Relaxed structures: MgSnPAs

In MgSnPAs, one Mg atom in 10 was replaced by Ca or In. All runs used one cell of 40 atoms, in which the atoms and the lattice relaxed.

MgSnPAs (I212121), relaxed in r2SCAN+D3(BJ):
{"group": "I2_12_12_1", "cell": {"a": 5.922, "b": 5.998, "c": 11.658}, "sites": [["As", "4a", 0.2434, 0.5, 0.75], ["Mg", "4c", 0, 0.25, 0.6169], ["P", "4b", 0.25, 0.008, 0], ["Sn", "4c", 0, 0.25, 0.1235]]}

Ca substituting for Mg in MgSnPAs (I212121), 1 in 10, relaxed in r2SCAN:
{"group": "C2", "cell": {"a": 18.975, "b": 11.708, "c": 13.477, "beta": 134.54}, "sites": [["As", "4c", 0.0459, 0.5513, 0.6972], ["As", "4c", 0.0522, 0.0487, 0.6998], ["As", "4c", 0.1505, 0.5478, 0.1005], ["As", "4c", 0.1566, 0.0414, 0.1058], ["As", "4c", 0.247, 0.0526, 0.4943], ["Ca", "2a", 0, 0.1911, 0], ["Mg", "2b", 0, 0.9164, 0.5], ["Mg", "4c", 0.1021, 0.6832, 0.4007], ["Mg", "4c", 0.1023, 0.4209, 0.8994], ["Mg", "4c", 0.2009, 0.9145, 0.3016], ["Mg", "4c", 0.202, 0.1812, 0.8052], ["P", "4c", 0.0459, 0.799, 0.1937], ["P", "4c", 0.0565, 0.3108, 0.223], ["P", "4c", 0.1473, 0.2986, 0.6008], ["P", "4c", 0.1537, 0.8, 0.6038], ["P", "4c", 0.246, 0.7972, 0.9908], ["Sn", "2a", 0, 0.6759, 0], ["Sn", "2b", 0, 0.423, 0.5], ["Sn", "4c", 0.0989, 0.1782, 0.405], ["Sn", "4c", 0.1009, 0.9206, 0.899], ["Sn", "4c", 0.197, 0.6752, 0.7948], ["Sn", "4c", 0.2022, 0.4258, 0.3058]]}

Ca substituting for Mg in MgSnPAs (I212121), 1 in 10, relaxed in PBEsol:
{"group": "C2", "cell": {"a": 18.897, "b": 11.664, "c": 13.438, "beta": 134.36}, "sites": [["As", "4c", 0.0454, 0.5511, 0.6975], ["As", "4c", 0.0529, 0.0485, 0.6993], ["As", "4c", 0.1509, 0.5472, 0.1005], ["As", "4c", 0.1548, 0.0423, 0.1051], ["As", "4c", 0.2471, 0.0527, 0.4934], ["Ca", "2a", 0, 0.1947, 0], ["Mg", "2b", 0, 0.9148, 0.5], ["Mg", "4c", 0.1021, 0.6844, 0.4004], ["Mg", "4c", 0.103, 0.4198, 0.8998], ["Mg", "4c", 0.2008, 0.9134, 0.3013], ["Mg", "4c", 0.2025, 0.1823, 0.8061], ["P", "4c", 0.0457, 0.7988, 0.1931], ["P", "4c", 0.0565, 0.3108, 0.2238], ["P", "4c", 0.1472, 0.2984, 0.6012], ["P", "4c", 0.1541, 0.7998, 0.6039], ["P", "4c", 0.2452, 0.797, 0.9896], ["Sn", "2a", 0, 0.6752, 0], ["Sn", "2b", 0, 0.4232, 0.5], ["Sn", "4c", 0.0987, 0.1778, 0.4054], ["Sn", "4c", 0.1006, 0.9212, 0.8988], ["Sn", "4c", 0.1971, 0.6745, 0.7944], ["Sn", "4c", 0.2022, 0.4261, 0.3064]]}

Ca substituting for Mg in MgSnPAs (I212121), 1 in 10, relaxed in r2SCAN+D3(BJ):
{"group": "C2", "cell": {"a": 18.87, "b": 11.645, "c": 13.409, "beta": 134.5}, "sites": [["As", "4c", 0.0457, 0.5514, 0.6973], ["As", "4c", 0.0525, 0.0485, 0.6995], ["As", "4c", 0.1507, 0.5475, 0.1004], ["As", "4c", 0.1559, 0.0415, 0.1057], ["As", "4c", 0.2471, 0.0526, 0.4938], ["Ca", "2a", 0, 0.1926, 0], ["Mg", "2b", 0, 0.916, 0.5], ["Mg", "4c", 0.1021, 0.6833, 0.4006], ["Mg", "4c", 0.1027, 0.4209, 0.8996], ["Mg", "4c", 0.2009, 0.9143, 0.3016], ["Mg", "4c", 0.2022, 0.1813, 0.8055], ["P", "4c", 0.0462, 0.7988, 0.194], ["P", "4c", 0.0562, 0.3111, 0.2233], ["P", "4c", 0.1476, 0.2985, 0.6015], ["P", "4c", 0.1535, 0.8, 0.6033], ["P", "4c", 0.246, 0.7971, 0.9909], ["Sn", "2a", 0, 0.6756, 0], ["Sn", "2b", 0, 0.4231, 0.5], ["Sn", "4c", 0.0989, 0.178, 0.4053], ["Sn", "4c", 0.1007, 0.9207, 0.8989], ["Sn", "4c", 0.1971, 0.6751, 0.7947], ["Sn", "4c", 0.2022, 0.4259, 0.3061]]}

In substituting for Mg in MgSnPAs (I212121), 1 in 10, relaxed in r2SCAN:
{"group": "C2", "cell": {"a": 18.898, "b": 11.807, "c": 13.377, "beta": 134.58}, "sites": [["As", "4c", 0.0481, 0.5497, 0.7003], ["As", "4c", 0.0519, 0.05, 0.6995], ["As", "4c", 0.1514, 0.5514, 0.0985], ["As", "4c", 0.152, 0.0471, 0.1042], ["As", "4c", 0.2478, 0.5495, 0.4998], ["In", "2a", 0, 0.1801, 0], ["Mg", "2b", 0, 0.9177, 0.5], ["Mg", "4c", 0.1001, 0.6825, 0.4001], ["Mg", "4c", 0.1021, 0.4191, 0.9017], ["Mg", "4c", 0.1998, 0.1835, 0.7998], ["Mg", "4c", 0.2006, 0.9153, 0.3034], ["P", "4c", 0.0473, 0.7991, 0.1958], ["P", "4c", 0.0522, 0.3019, 0.2041], ["P", "4c", 0.1467, 0.3004, 0.5956], ["P", "4c", 0.1529, 0.8005, 0.6036], ["P", "4c", 0.2469, 0.8005, 0.9961], ["Sn", "2a", 0, 0.6767, 0], ["Sn", "2b", 0, 0.4233, 0.5], ["Sn", "4c", 0.0986, 0.9219, 0.8973], ["Sn", "4c", 0.1004, 0.1751, 0.4014], ["Sn", "4c", 0.1981, 0.6791, 0.7987], ["Sn", "4c", 0.2008, 0.4245, 0.299]]}

In substituting for Mg in MgSnPAs (I212121), 1 in 10, relaxed in PBEsol:
{"group": "C2", "cell": {"a": 18.827, "b": 11.771, "c": 13.328, "beta": 134.42}, "sites": [["As", "4c", 0.0479, 0.5496, 0.701], ["As", "4c", 0.0523, 0.0503, 0.6988], ["As", "4c", 0.1519, 0.5515, 0.098], ["As", "4c", 0.1519, 0.0471, 0.1049], ["As", "4c", 0.2469, 0.5494, 0.4996], ["In", "2a", 0, 0.1803, 0], ["Mg", "2b", 0, 0.9164, 0.5], ["Mg", "4c", 0.0997, 0.6838, 0.3999], ["Mg", "4c", 0.1022, 0.4177, 0.9019], ["Mg", "4c", 0.1997, 0.185, 0.799], ["Mg", "4c", 0.2005, 0.914, 0.3037], ["P", "4c", 0.0468, 0.7993, 0.1952], ["P", "4c", 0.0522, 0.3016, 0.2039], ["P", "4c", 0.1462, 0.3005, 0.5942], ["P", "4c", 0.1532, 0.8003, 0.6043], ["P", "4c", 0.2465, 0.8006, 0.9961], ["Sn", "2a", 0, 0.6763, 0], ["Sn", "2b", 0, 0.4239, 0.5], ["Sn", "4c", 0.0986, 0.9228, 0.8972], ["Sn", "4c", 0.1005, 0.1745, 0.401], ["Sn", "4c", 0.1982, 0.6788, 0.7993], ["Sn", "4c", 0.2006, 0.4247, 0.2986]]}

In substituting for Mg in MgSnPAs (I212121), 1 in 10, relaxed in r2SCAN+D3(BJ):
{"group": "C2", "cell": {"a": 18.792, "b": 11.745, "c": 13.302, "beta": 134.53}, "sites": [["As", "4c", 0.0478, 0.5497, 0.7004], ["As", "4c", 0.0522, 0.05, 0.6994], ["As", "4c", 0.1516, 0.5513, 0.0983], ["As", "4c", 0.1521, 0.0468, 0.1045], ["As", "4c", 0.2475, 0.5496, 0.4999], ["In", "2a", 0, 0.1801, 0], ["Mg", "2b", 0, 0.9175, 0.5], ["Mg", "4c", 0.1, 0.6828, 0.4], ["Mg", "4c", 0.1021, 0.419, 0.9017], ["Mg", "4c", 0.1998, 0.1837, 0.7997], ["Mg", "4c", 0.2006, 0.9151, 0.3036], ["P", "4c", 0.0474, 0.7992, 0.1961], ["P", "4c", 0.052, 0.302, 0.2039], ["P", "4c", 0.1469, 0.3004, 0.5959], ["P", "4c", 0.1527, 0.8005, 0.6033], ["P", "4c", 0.2471, 0.8005, 0.9965], ["Sn", "2a", 0, 0.6766, 0], ["Sn", "2b", 0, 0.4234, 0.5], ["Sn", "4c", 0.0986, 0.922, 0.8973], ["Sn", "4c", 0.1004, 0.1751, 0.4014], ["Sn", "4c", 0.198, 0.6789, 0.7987], ["Sn", "4c", 0.2008, 0.4246, 0.2991]]}
